Relaxed structures: GeSi2

One point defect at a time was put into GeSi2: Si vacancy (site 3 of 4); Ge vacancy (next to 3 Ge and 1 Si). The perfect cell has 72 atoms. Its lattice was held, and the atoms relaxed.

GeSi2 (C2/m), relaxed in r2SCAN:
{"group": "C2/m", "cell": {"a": 16.968, "b": 3.902, "c": 7.805, "beta": 103.3}, "sites": [["Ge", "4i", 0.0413, 0.5, 0.8913], ["Ge", "4i", 0.1289, 0, 0.9374], ["Si", "4i", 0.0429, 0.5, 0.4007], ["Si", "4i", 0.1244, 0, 0.4393], ["Si", "4i", 0.2081, 0, 0.2355], ["Si", "4i", 0.2107, 0, 0.7238]]}

GeSi2 (C2/m), relaxed in PBEsol:
{"group": "C2/m", "cell": {"a": 16.935, "b": 3.898, "c": 7.797, "beta": 103.31}, "sites": [["Ge", "4i", 0.0413, 0.5, 0.8911], ["Ge", "4i", 0.1292, 0, 0.9373], ["Si", "4i", 0.0429, 0.5, 0.401], ["Si", "4i", 0.1243, 0, 0.4395], ["Si", "4i", 0.208, 0, 0.2359], ["Si", "4i", 0.2109, 0, 0.7234]]}

A neutral Si vacancy (site 3 of 4) in GeSi2 (C2/m), 72-atom cell, spin-polarized, relaxed in r2SCAN:
71
Lattice="6.6935 -5.8527 7.5922 -6.6935 -5.8527 -7.5922 10.2749 5.8527 -7.6024" pbc="T T T"
Si 3.604 -1.958 -12.123
Si 4.908 0 -11.823
Si 1.795 -1.952 -10.609
Si 5.866 -3.908 -9.661
Si 5.877 0 -9.669
Si 7.17 -1.96 -9.356
Si 7.17 1.96 -9.356
Si -1.331 -3.888 -9.338
Ge 2.698 -1.952 -8.39
Ge 4.098 -3.906 -8.039
Ge 4.104 0 -8.045
Ge 7.997 -5.853 -7.096
Ge -0.497 -3.898 -7.085
Ge 8.044 -1.913 -7.118
Ge 8.044 1.913 -7.118
Ge 9.585 0 -6.927
Ge 9.396 -3.895 -6.752
Ge 9.396 3.895 -6.752
Ge 0.897 -5.853 -6.724
Ge 0.91 -1.946 -6.734
Si -3.582 -5.853 -5.773
Si 4.934 -3.896 -5.785
Si 4.922 0 -5.783
Si 6.227 -5.853 -5.47
Si -2.279 -3.9 -5.485
Si 6.246 -1.936 -5.483
Si 6.246 1.936 -5.483
Si 10.306 0 -4.599
Si 1.832 -5.853 -4.491
Si 10.297 -3.895 -4.53
Si 1.817 -1.956 -4.515
Si 3.147 -7.806 -4.223
Si 3.147 -3.899 -4.223
Si 11.612 -1.942 -4.232
Si 3.13 0 -4.229
Si 11.612 1.942 -4.232
Si -1.321 -7.819 -3.295
Si 7.175 -5.853 -3.307
Si -1.321 -3.886 -3.295
Si 7.161 -1.956 -3.309
Si 7.161 1.956 -3.309
Si 8.479 0 -3.051
Si 8.488 -3.9 -3.017
Si 0.005 -1.953 -3.003
Ge 0.027 -5.853 -2.868
Si 12.559 -1.944 -2.069
Si 4.078 0 -2.062
Si 4.037 -7.774 -2.037
Si 4.037 -3.932 -2.037
Si 5.386 -5.853 -1.76
Si 13.872 0 -1.762
Si 5.362 -1.964 -1.746
Ge 0.92 -9.674 -0.788
Ge 9.392 -3.901 -0.798
Ge 0.92 -2.031 -0.788
Ge 9.388 0 -0.813
Ge 2.194 -7.564 -0.446
Ge 2.194 -4.142 -0.446
Ge 10.792 -1.947 -0.446
Ge 2.304 0 -0.444
Ge 6.19 -5.853 0.508
Ge 6.196 -1.955 0.507
Ge 7.603 -3.907 0.859
Si 3.104 -7.775 1.802
Si 3.104 -3.931 1.802
Si 11.627 -1.957 1.807
Si 4.433 -5.853 2.149
Si 4.414 -1.953 2.107
Si 8.511 -3.896 3.077
Si 5.394 -5.853 4.305
Si 6.698 -3.899 4.589

A neutral Si vacancy (site 3 of 4) in GeSi2 (C2/m), 72-atom cell, spin-polarized, relaxed in PBEsol:
71
Lattice="6.6786 -5.8468 7.5822 -6.6786 -5.8468 -7.5822 10.2562 5.8468 -7.5961" pbc="T T T"
Si 3.599 -1.957 -12.108
Si 4.897 0 -11.807
Si 1.79 -1.951 -10.6
Si 5.86 -3.904 -9.653
Si 5.877 0 -9.663
Si -1.336 -3.878 -9.327
Si 7.166 -1.959 -9.347
Si 7.166 1.959 -9.347
Ge 2.694 -1.948 -8.382
Ge 4.095 -3.902 -8.03
Ge 4.106 0 -8.038
Ge 7.979 -5.847 -7.09
Ge -0.501 -3.892 -7.076
Ge 8.051 -1.886 -7.113
Ge 8.051 1.886 -7.113
Ge 9.677 0 -7.008
Ge 0.892 -5.847 -6.709
Ge 9.38 -3.887 -6.748
Ge 0.907 -1.941 -6.724
Ge 9.38 3.887 -6.748
Si -3.578 -5.847 -5.761
Si 4.932 -3.886 -5.779
Si 4.914 0 -5.774
Si 6.212 -5.847 -5.462
Si -2.281 -3.894 -5.475
Si 6.245 -1.928 -5.483
Si 6.245 1.928 -5.483
Si 10.28 0 -4.618
Si 1.828 -5.847 -4.474
Si 10.278 -3.89 -4.526
Si 1.815 -1.956 -4.507
Si 3.144 -7.798 -4.217
Si 3.144 -3.895 -4.217
Si 11.585 -1.936 -4.229
Si 3.123 0 -4.224
Si 11.585 1.936 -4.229
Si -1.309 -7.803 -3.29
Si 7.16 -5.847 -3.303
Si -1.309 -3.891 -3.29
Si 7.142 -1.956 -3.306
Si 7.142 1.956 -3.306
Si 8.459 0 -3.059
Si 8.469 -3.896 -3.017
Si 0.004 -1.954 -2.998
Ge 0.06 -5.847 -2.787
Si 12.539 -1.943 -2.07
Si 4.073 0 -2.062
Si 4.011 -7.76 -2.026
Si 4.011 -3.933 -2.026
Si 5.367 -5.847 -1.763
Si 13.847 0 -1.766
Si 5.343 -1.969 -1.745
Ge 0.926 -9.652 -0.786
Ge 9.373 -3.899 -0.8
Ge 0.926 -2.042 -0.786
Ge 9.368 0 -0.819
Ge 2.137 -7.481 -0.453
Ge 2.137 -4.213 -0.453
Ge 10.774 -1.945 -0.447
Ge 2.302 0 -0.444
Ge 6.165 -5.847 0.507
Ge 6.177 -1.954 0.506
Ge 7.585 -3.906 0.859
Si 3.085 -7.765 1.793
Si 3.085 -3.929 1.793
Si 11.61 -1.96 1.803
Si 4.398 -1.952 2.107
Si 4.411 -5.847 2.151
Si 8.494 -3.891 3.075
Si 5.386 -5.847 4.299
Si 6.683 -3.893 4.584

A neutral Ge vacancy (next to 3 Ge and 1 Si) in GeSi2 (C2/m), 72-atom cell, relaxed in r2SCAN:
71
Lattice="6.6935 -5.8527 7.5922 -6.6935 -5.8527 -7.5922 10.2749 5.8527 -7.6024" pbc="T T T"
Si 3.595 -1.947 -12.144
Si 4.917 -0.001 -11.849
Si 1.785 -1.944 -10.63
Si 5.855 -3.902 -9.689
Si 5.807 0.033 -9.662
Si -1.316 -3.902 -9.378
Si 7.136 -1.935 -9.375
Si 7.16 1.951 -9.387
Ge 2.697 -1.87 -8.414
Ge 4.081 -3.902 -8.072
Ge 3.961 0.245 -8.07
Ge 7.973 -5.857 -7.123
Ge -0.501 -3.902 -7.12
Ge 7.973 -1.947 -7.123
Ge 7.967 1.951 -7.12
Ge 0.899 -5.859 -6.775
Ge 9.37 -3.902 -6.771
Ge 0.899 -1.945 -6.775
Ge 9.38 0.005 -6.77
Ge 9.38 3.897 -6.77
Si -3.567 -5.858 -5.809
Si 4.89 -3.902 -5.809
Si 4.88 0.029 -5.826
Si 6.192 -5.855 -5.522
Si -2.272 -3.902 -5.495
Si 6.192 -1.949 -5.522
Si 6.209 1.951 -5.479
Si 1.801 -5.859 -4.554
Si 1.801 -1.944 -4.554
Si 10.288 -0.004 -4.552
Si 10.283 -3.902 -4.524
Si 3.117 -7.811 -4.253
Si 3.106 -3.902 -4.255
Si 11.61 -1.95 -4.257
Si 3.117 0.008 -4.253
Si 11.602 1.951 -4.265
Si -1.337 -7.797 -3.334
Si 7.165 -5.846 -3.332
Si -1.324 -3.902 -3.331
Si 7.165 -1.957 -3.332
Si 7.173 1.951 -3.324
Si -0.01 -5.853 -3.042
Si 8.469 -3.902 -3.007
Si -0.01 -1.95 -3.042
Si 8.479 -0.007 -3.038
Si 4.072 -7.805 -2.094
Si 4.074 -3.902 -2.1
Si 12.501 -1.984 -2.07
Si 4.072 0.001 -2.094
Si 5.377 -5.854 -1.787
Si 5.377 -1.949 -1.787
Si 13.829 -0.016 -1.783
Ge 0.899 -9.755 -0.843
Ge 0.895 -5.854 -0.823
Ge 0.895 -1.95 -0.823
Ge 9.391 -0.081 -0.822
Ge 2.3 -7.805 -0.474
Ge 2.301 -3.902 -0.477
Ge 10.654 -2.196 -0.478
Ge 2.3 0.001 -0.474
Ge 6.248 -5.81 0.452
Ge 6.248 -1.993 0.452
Ge 7.802 -3.902 0.645
Si 3.127 -7.798 1.783
Si 3.12 -3.902 1.785
Si 11.573 -1.98 1.766
Si 4.443 -5.839 2.084
Si 4.443 -1.965 2.084
Si 8.505 -3.902 2.976
Si 5.356 -5.859 4.258
Si 6.673 -3.902 4.518

A neutral Ge vacancy (next to 3 Ge and 1 Si) in GeSi2 (C2/m), 72-atom cell, relaxed in PBEsol:
71
Lattice="6.6786 -5.8468 7.5822 -6.6786 -5.8468 -7.5822 10.2562 5.8468 -7.5961" pbc="T T T"
Si 3.591 -1.943 -12.127
Si 4.912 0 -11.834
Si 1.782 -1.939 -10.617
Si 5.848 -3.898 -9.681
Si 5.78 0.038 -9.643
Si -1.309 -3.898 -9.372
Si 7.115 -1.926 -9.365
Si 7.139 1.949 -9.381
Ge 2.702 -1.855 -8.404
Ge 4.078 -3.898 -8.063
Ge 3.901 0.323 -8.071
Ge 7.952 -5.851 -7.115
Ge -0.502 -3.898 -7.113
Ge 7.952 -1.944 -7.115
Ge 7.94 1.949 -7.112
Ge 0.9 -5.858 -6.769
Ge 9.35 -3.898 -6.756
Ge 0.9 -1.938 -6.769
Ge 9.361 0.008 -6.761
Ge 9.361 3.89 -6.761
Si -3.553 -5.857 -5.801
Si 4.878 -3.898 -5.797
Si 4.859 0.031 -5.83
Si 6.174 -5.851 -5.512
Si -2.27 -3.898 -5.485
Si 6.174 -1.944 -5.512
Si 6.185 1.949 -5.469
Si 1.798 -5.855 -4.547
Si 10.26 -3.898 -4.505
Si 1.798 -1.941 -4.547
Si 10.27 -0.006 -4.545
Si 11.591 -1.949 -4.252
Si 11.578 1.949 -4.261
Si 3.107 -7.809 -4.249
Si 3.096 -3.898 -4.246
Si 3.107 0.013 -4.249
Si -1.34 -7.788 -3.328
Si 7.163 -5.83 -3.328
Si -1.322 -3.898 -3.326
Si 7.163 -1.965 -3.328
Si 7.163 1.949 -3.322
Si -0.012 -5.848 -3.04
Si -0.012 -1.948 -3.04
Si 8.461 -0.01 -3.035
Si 8.486 -3.898 -2.923
Si 4.069 -7.796 -2.096
Si 4.076 -3.898 -2.102
Si 12.458 -1.987 -2.061
Si 4.069 0.001 -2.096
Si 5.375 -5.849 -1.787
Si 5.375 -1.947 -1.787
Si 13.793 -0.023 -1.783
Ge 0.896 -9.745 -0.847
Ge 0.893 -5.846 -0.823
Ge 0.893 -1.949 -0.823
Ge 9.381 -0.094 -0.822
Ge 2.3 -7.797 -0.474
Ge 2.304 -3.898 -0.478
Ge 10.58 -2.272 -0.489
Ge 2.3 0.001 -0.474
Ge 6.256 -5.779 0.449
Ge 6.256 -2.017 0.449
Ge 7.894 -3.898 0.553
Si 3.125 -7.786 1.782
Si 3.114 -3.898 1.786
Si 11.537 -1.979 1.752
Si 4.443 -5.827 2.076
Si 4.443 -1.968 2.076
Si 8.48 -3.898 2.945
Si 5.339 -5.855 4.254
Si 6.656 -3.898 4.501
